Crystal record: V2TaNbO8 (Pmm2)

This crystal was derived from VNbO4 (P21/m; itself made from VO2 by substitution) by replacing 50% of the Nb by Ta in an ordered pattern.

Structure relaxed by PBEsol in the program VASP. Also run on that structure: r2SCAN (VASP) and LDA (GPAW). Relaxed separately: the machine-learned potential MACE-MPA-0.

Computing times, on virtual CPUs of a shared Intel Xeon server
Method | k-points | One run
PBEsol (VASP) | 5×8×4 | not given
LDA (GPAW) | 5×8×4 | 6.2 min on 8 CPUs
r2SCAN (VASP) | 5×8×4 | not given
HSE03 (VASP) | 3×5×2 | not given
MACE-MPA-0 | n/a | under 1 s on 1 CPU
One run is the wall time to compute the 12-atom cell from scratch, at fixed geometry with those k-points, plus any analysis of its bands, orbitals and charges, which differs between methods.

PBEsol often misses the gap of magnetic compounds like this one. The density of states is a broadened average over interpolated bands, and can be 20% or more from the value at the Fermi level itself. The spins were started parallel, and another order may lie lower.

The crystal is orthorhombic (Pmm2). Its primitive cell in POSCAR format:
V2TaNbO8
1.0
6.1384 0 0
0 3.8888 0
0 0 8.8848
O V Ta Nb
8 2 1 1
Direct
0 0.75 0.9139
0.2439 0.25 0.7342
0.7557 0.75 0.2669
0 0.25 0.0822
0.5 0.75 0.5866
0.7561 0.25 0.7342
0.2443 0.75 0.2669
0.5 0.25 0.4134
0.5 0.25 0.6195
0.5 0.75 0.3796
0 0.25 0.8508
0 0.75 0.1518

At 0 K, MACE-MPA-0 finds a vibration that is very soft or unstable.

Property | Method and value
Formation energy (eV/atom) | PBEsol gives −2.505
Spin moment per atom (μB) | PBEsol gives 0.33, r2SCAN gives 0.33, LDA gives 0.31
Volume per atom (Å³) | PBEsol gives 17.67, MACE-MPA-0 gives 18.87
Density of states within 0.4 eV of E_F (states/eV per atom) | PBEsol gives 0.32, r2SCAN gives 0.17, LDA gives 0.39

It has no band gap in PBEsol, and the states at the Fermi level are mainly V d.